Computed properties of CsTlTcFCl5 (Imm2)

This crystal was built from K2TcFCl5 (I4mm) by replacing K by Cs, then replacing 50% of the Cs by Tl in an ordered pattern.

Our DFT code relaxed the cell in r2SCAN, with our DFT code's soft PAW datasets, plane waves to 500 eV, Gaussian smearing of 0.1 eV. That geometry also served for the hybrid HSE06 (our DFT code). A copy was also relaxed with PBEsol (our DFT code) and the machine-learned potential PET-MAD-S 1.6.

Computing times, on virtual CPUs of a shared AMD EPYC server
Method | k-points | One run
r2SCAN (our DFT code) | 6×6×6 | 2.5 min on 1 CPU
r2SCAN (VASP) | 6×6×6 | not given
PBEsol (our DFT code) | 6×6×6 | 78 s on 1 CPU
mBEEF (VASP) | 6×6×6 | not given
r2SCAN+SOC (our DFT code) | 6×6×6 | 2.3 min on 2 CPUs
HSE06 (our DFT code) | 6×6×6 | 1.8 min on 8 CPUs
PET-MAD-S 1.6 | n/a | under 1 s on 1 CPU
One run is the wall time to compute the 9-atom cell from scratch, at fixed geometry with those k-points, plus any analysis of its bands, orbitals and charges, which differs between methods.

HSE06 tends to make a metal's bands too wide and its moments too large, so a GGA is often nearer to measurement. The density of states is a broadened average over interpolated bands, and can be 20% or more from the value at the Fermi level itself. A review of the runs doubts the density of states, as the average over energy may be far from the value at the Fermi level itself, and can even change the other way.

The crystal is orthorhombic (Imm2). Its primitive cell in fractional coordinates:
a, b, c = 6.986, 6.986, 6.986 Å; α, β, γ = 117.4°, 119.78°, 92.47°
F 0.5539 0.5539 0
Cl 0.9904 0.9904 0
Cl 0.9848 0.5163 0.006
Cl 0.9848 0.9788 0.4685
Cl 0.5103 0.9788 0.994
Cl 0.5103 0.5163 0.5315
Tl 0.5066 0.0066 0.5
Cs 0.9943 0.4943 0.5
Tc 0.7511 0.7511 0

At 0 K, PET-MAD-S 1.6 finds a vibration that is very soft or unstable.

Property | r2SCAN | HSE06 | PBEsol | PET-MAD-S 1.6
Formation energy (eV/atom) | −1.446 | n/a | −1.272 | −1.463
Volume per atom (Å³) | 27.32 | n/a | 25.89 | 27.30
Density of states within 0.4 eV of E_F (states/eV per atom) | 0.88 | 0.34 | 0.88 | n/a

It has no band gap in r2SCAN, and the states at the Fermi level are mainly Tc d. It has none in HSE06 either. The hybrid HSE06 in the program VASP has no result, as it failed a test of convergence. PBEsol+DMFT in the program w2dynamics has no result, as its moments came out too far above those with which the cell was relaxed.